Computed properties of Ti3Co3Cu2Al4 (C222)

The starting structure is that of TiAl (P4/mmm), with 1/3 of the Al replaced by Cu and 1/2 of the Ti replaced by Co in one ordered arrangement.

VASP relaxed the cell in PBEsol, with PBE PAW potentials (Al, Ti_sv, Co, Cu), a 500 eV cutoff, Gaussian smearing of 0.1 eV. A copy was also relaxed with the machine-learned potential MACE-MPA-0.

Computing times, on virtual CPUs of a shared server
Method | k-points | One run
PBEsol (VASP) | 7×7×4 | 1.7 min on 8 CPUs
MACE-MPA-0 | n/a | under 1 s on 1 CPU
One run is the wall time to compute the 12-atom cell from scratch, at fixed geometry with those k-points, plus any analysis of its bands, orbitals and charges, which differs between methods.

A machine-learned potential finds that this structure, once disturbed, distorts and gains at least 124 meV per atom. The density of states is a broadened average over interpolated bands, and can be 20% or more from the value at the Fermi level itself. The properties listed below are for a state with no moment on Co.

The crystal is orthorhombic (C222). Its primitive cell in POSCAR format:
Ti3Co3Cu2Al4
1.0
2.5068 -4.0481 0
2.5068 4.0481 0
0 0 7.7839
Al Ti Co Cu
4 3 3 2
Direct
0 0.5 0.0106
0 0.5 0.6613
0.5 0 0.9894
0.5 0 0.3387
0.5 0.5 0.1684
0.5 0.5 0.5
0.5 0.5 0.8316
0 0 0.1677
0 0 0.5
0 0 0.8323
0 0.5 0.3359
0.5 0 0.6641

At 0 K, MACE-MPA-0 finds it unstable, with imaginary vibration at the zone centre (down to 46i cm⁻¹).

Property | PBEsol | MACE-MPA-0
Formation energy (eV/atom) | −0.169 | −0.180
Volume per atom (Å³) | 13.16 | 13.70
Density of states within 0.4 eV of E_F (states/eV per atom) | 0.92 | n/a

It has no band gap in PBEsol, and the states at the Fermi level are mainly Co d and Ti d.